Crystal record: V2Ni21B6 (Fm-3m)

The starting structure is Materials Project mp-1207902.

Method
VASP relaxed the atoms and the lattice in PBE, with PBE PAW potentials (B, V_pv, Ni_pv), a 520 eV cutoff, Gaussian smearing of 0.1 eV and 5×5×5 k-points along the computed cell's own vectors. The spins are collinear and spin–orbit coupling is left out, so no moment has an orbital part. An atom's moment is the part within a sphere round it, so the atoms' moments needn't add up to the cell's.

Computing times, on virtual CPUs of a shared Intel Xeon server
Method | k-points | Work | Runs | Total CPU time
PBE (VASP) | 5×5×5 | 1 cell of 29 atoms, relaxed | 2 | 2 h
A total includes any relaxation, mostly from another method's geometry, and further runs for band edges, spin states, other properties or references, whose cells and meshes can differ.

The PBE formation energy is against the pure elements, each relaxed by the same method, and has no fitted corrections. In a test on known compounds, such values lay typically 0.05 eV per atom from measured enthalpies, and over 0.18 in one case of ten. It doesn't show whether the crystal is stable against other compounds.

Structure
The crystal is cubic, Fm-3m (No. 225), with a = 10.427 Å. These and the sites are of the conventional cell, and the computed one has 29 atoms.

Element | Site | Position | Spin moment in PBE (μB)
B | 24e | 0, 0, 0.2692 | 0.00
V | 8c | 1/4, 1/4, 1/4 | 0.00
Ni | 48h | 0, 0.1702, 0.1702 | 0.00
Ni | 32f | 0.1184, 0.1184, 0.3816 | 0.00
Ni | 4a | 0, 0, 0 | 0.00

Results
Property | Method and value
Net spin moment of the 29-atom cell | PBE gives 0.00 μB
Formation energy | PBE gives −0.276 eV/atom
Volume | PBE gives 9.77 Å³ per atom

In PBE the state given has no atom with a moment of 0.1 μB or more, and no gap or one of under 0.1 eV. Its spins started with sizes of 2.5 μB on V and 1.5 μB on Ni. The crystal was relaxed from a start with parallel spins. No antiparallel start was tried, and one might keep its moments. The relaxation kept the symmetry of the atoms and their starting spins. Any distortions of under 0.02 Å were then averaged out.